Relaxed structures: MgGeP2

In MgGeP2, one Mg atom in 8 was replaced by Li, Ga or Sb. All runs used one cell of 32 atoms, in which the atoms and the lattice relaxed.

MgGeP2 (I-42d), relaxed in SCAN (VASP):
{"group": "I-42d", "cell": {"a": 5.755, "c": 10.627}, "sites": [["Ge", "4a", 0, 0, 0], ["Mg", "4b", 0, 0, 0.5], ["P", "8d", 0.2213, 0.75, 0.125]]}

Li substituting for Mg in MgGeP2 (I-42d), 1 in 8, spin-polarized, relaxed in PBE (VASP):
{"group": "I-4", "cell": {"a": 8.216, "c": 21.21}, "sites": [["Ge", "4e", 0, 0, 0.2508], ["Ge", "4f", 0, 0.5, 0.5008], ["Ge", "8g", 0.2471, 0.2504, 0.8764], ["Li", "2a", 0, 0, 0], ["Mg", "2b", 0, 0, 0.5], ["Mg", "2c", 0, 0.5, 0.25], ["Mg", "2d", 0, 0.5, 0.75], ["Mg", "8g", 0.2465, 0.2471, 0.1234], ["P", "8g", 0.013, 0.7634, 0.6864], ["P", "8g", 0.0143, 0.265, 0.4374], ["P", "8g", 0.0151, 0.2595, 0.9406], ["P", "8g", 0.0159, 0.7647, 0.1877]]}

Li substituting for Mg in MgGeP2 (I-42d), 1 in 8, spin-polarized, relaxed in SCAN (VASP):
{"group": "I-4", "cell": {"a": 8.156, "c": 21.031}, "sites": [["Ge", "4e", 0, 0, 0.2513], ["Ge", "4f", 0, 0.5, 0.5004], ["Ge", "8g", 0.2472, 0.2506, 0.8762], ["Li", "2a", 0, 0, 0], ["Mg", "2b", 0, 0, 0.5], ["Mg", "2c", 0, 0.5, 0.25], ["Mg", "2d", 0, 0.5, 0.75], ["Mg", "8g", 0.2448, 0.2478, 0.1233], ["P", "8g", 0.0118, 0.7629, 0.686], ["P", "8g", 0.0149, 0.2647, 0.4376], ["P", "8g", 0.0152, 0.261, 0.9403], ["P", "8g", 0.0166, 0.7651, 0.1882]]}

Ga substituting for Mg in MgGeP2 (I-42d), 1 in 8, relaxed in PBE (VASP):
{"group": "I-4", "cell": {"a": 8.186, "c": 21.417}, "sites": [["Ga", "2a", 0, 0, 0], ["Ge", "4e", 0, 0, 0.2533], ["Ge", "4f", 0, 0.5, 0.0002], ["Ge", "8g", 0.2432, 0.7523, 0.1246], ["Mg", "2b", 0, 0, 0.5], ["Mg", "2c", 0, 0.5, 0.25], ["Mg", "2d", 0, 0.5, 0.75], ["Mg", "8g", 0.2466, 0.2506, 0.1246], ["P", "8g", 0.0121, 0.2518, 0.9402], ["P", "8g", 0.0128, 0.7654, 0.1897], ["P", "8g", 0.0153, 0.76, 0.6849], ["P", "8g", 0.0158, 0.2649, 0.4372]]}

Ga substituting for Mg in MgGeP2 (I-42d), 1 in 8, relaxed in SCAN (VASP):
{"group": "I-4", "cell": {"a": 8.126, "c": 21.179}, "sites": [["Ga", "2a", 0, 0, 0], ["Ge", "4e", 0, 0, 0.2535], ["Ge", "4f", 0, 0.5, 0.5002], ["Ge", "8g", 0.2442, 0.7525, 0.1245], ["Mg", "2b", 0, 0, 0.5], ["Mg", "2c", 0, 0.5, 0.25], ["Mg", "2d", 0, 0.5, 0.75], ["Mg", "8g", 0.245, 0.2507, 0.1242], ["P", "8g", 0.0124, 0.2517, 0.9404], ["P", "8g", 0.0139, 0.7602, 0.6846], ["P", "8g", 0.0139, 0.7658, 0.1897], ["P", "8g", 0.0162, 0.2651, 0.4376]]}

Sb substituting for Mg in MgGeP2 (I-42d), 1 in 8, relaxed in PBE (VASP):
{"group": "I-4", "cell": {"a": 8.332, "c": 21.172}, "sites": [["Ge", "4e", 0, 0, 0.2498], ["Ge", "4f", 0, 0.5, 0.0004], ["Ge", "8g", 0.247, 0.2496, 0.3739], ["Mg", "2b", 0, 0, 0.5], ["Mg", "2c", 0, 0.5, 0.25], ["Mg", "2d", 0, 0.5, 0.75], ["Mg", "8g", 0.2455, 0.749, 0.3735], ["P", "8g", 0.0134, 0.277, 0.9337], ["P", "8g", 0.0147, 0.7644, 0.6879], ["P", "8g", 0.0154, 0.2646, 0.438], ["P", "8g", 0.0157, 0.7642, 0.1878], ["Sb", "2a", 0, 0, 0]]}

Sb substituting for Mg in MgGeP2 (I-42d), 1 in 8, relaxed in SCAN (VASP):
{"group": "I-4", "cell": {"a": 8.281, "c": 20.899}, "sites": [["Ge", "4e", 0, 0, 0.2498], ["Ge", "4f", 0, 0.5, 0.0006], ["Ge", "8g", 0.2471, 0.2495, 0.374], ["Mg", "2b", 0, 0, 0.5], ["Mg", "2c", 0, 0.5, 0.25], ["Mg", "2d", 0, 0.5, 0.75], ["Mg", "8g", 0.2464, 0.7491, 0.3738], ["P", "8g", 0.0139, 0.2781, 0.9338], ["P", "8g", 0.0146, 0.7647, 0.6878], ["P", "8g", 0.0152, 0.2648, 0.4379], ["P", "8g", 0.0156, 0.7647, 0.1877], ["Sb", "2a", 0, 0, 0]]}
